Relaxed structures: Ag2O

In Ag2O, every Ag atom was replaced by Li, Na or In. Each began in the structure of Ag2O, and the atoms and the lattice relaxed within its symmetry.

Li2O (Pn-3m), unstable to distortion according to a learned potential, relaxed in LDA (SIESTA):
{"group": "Pn-3m", "origin": 2, "cell": {"a": 4.13}, "sites": [["Li", "4c", 0, 0, 0.5], ["O", "2a", 0.25, 0.25, 0.25]]}

In2O (Pn-3m), unstable to distortion according to a learned potential, relaxed in LDA (SIESTA):
{"group": "Pn-3m", "origin": 2, "cell": {"a": 5.021}, "sites": [["In", "4c", 0, 0, 0.5], ["O", "2a", 0.25, 0.25, 0.25]]}

Na2O (Pn-3m), held on the lattice of Ag2O, relaxed in PBEsol (Quantum ESPRESSO):
{"group": "Pn-3m", "origin": 2, "cell": {"a": 4.716}, "sites": [["Na", "4c", 0, 0, 0.5], ["O", "2a", 0.25, 0.25, 0.25]]}

Na2O (Pn-3m), held on the lattice of Ag2O, relaxed in LDA (SIESTA):
{"group": "Pn-3m", "origin": 2, "cell": {"a": 4.661}, "sites": [["Na", "4c", 0, 0, 0.5], ["O", "2a", 0.25, 0.25, 0.25]]}
